Crystal record: Hf3ZrO2 (Imma)

Hf3ZrO2 was built from Zr2O (P42/mnm) by replacing 75% of the Zr by Hf in an ordered pattern.

The geometry is from r2SCAN (our DFT code, 500 eV cutoff) under symmetry constraints. Values from the hybrid HSE06 (our DFT code), PBEsol (our DFT code) and the machine-learned potential MACE-MPA-0 follow a separate relaxation.

Computing times, on virtual CPUs of a shared AMD EPYC server
Method | k-points | One run
r2SCAN (our DFT code) | 7×7×7 | 2.6 min on 1 CPU
r2SCAN (VASP) | 7×7×7 | not given
PBEsol (our DFT code) | 7×7×7 | 2 min on 1 CPU
r2SCAN+D3(BJ)-ATM (our DFT code) | 7×7×7 | 1.8 min on 1 CPU
HSE06 (our DFT code) | 7×7×7 | 88 s on 16 CPUs
MACE-MPA-0 | n/a | under 1 s on 1 CPU
One run is the wall time to compute the 12-atom cell from scratch, at fixed geometry with those k-points, plus any analysis of its bands, orbitals and charges, which differs between methods.

A machine-learned potential finds that this structure, once disturbed, distorts and gains at least 50 meV per atom. HSE06 tends to make a metal's bands too wide and its moments too large, so a GGA is often nearer to measurement. The density of states is a broadened average over interpolated bands, and can be 20% or more from the value at the Fermi level itself.

Method | Formation energy (eV/atom) | Volume per atom (Å³) | Density of states within 0.4 eV of E_F (states/eV per atom)
r2SCAN | −1.830 | 15.57 | 0.45
HSE06 | −1.735 | 15.56 | 0.35
PBEsol | −1.779 | 15.25 | 0.49
MACE-MPA-0 | −1.824 | 15.62 | n/a

It has no band gap in r2SCAN, and the states at the Fermi level are mainly Hf d and Zr d. It has none in HSE06 either.

At 0 K, PBEsol finds it unstable, with imaginary vibration at the zone centre (down to 27i cm⁻¹).

Orthorhombic, Imma (No. 74), with a = 6.529 Å, b = 7.531 Å, c = 7.600 Å
O 4e (0, 3/4, 0.247), 4c (1/4, 1/4, 1/4)
Hf 4e (0, 1/4, 0.039), 8g (1/4, 0.039, 3/4)
Zr 4e (0, 1/4, 0.463)